Relaxed structures: InGa2P2As

In InGa2P2As, every P atom was replaced by N or Sb. Each began in the structure of InGa2P2As, and the atoms and the lattice relaxed within its symmetry.

InGa2Sb2As (P3m1), relaxed in PBEsol (Quantum ESPRESSO):
{"group": "P3m1", "cell": {"a": 4.309, "c": 10.622}, "sites": [["As", "1a", 0, 0, 0.2492], ["Ga", "1a", 0, 0, 0.0177], ["Ga", "1c", "2/3", "1/3", 0.3148], ["In", "1b", "1/3", "2/3", 0.6708], ["Sb", "1b", "1/3", "2/3", 0.934], ["Sb", "1c", "2/3", "1/3", 0.5635]]}
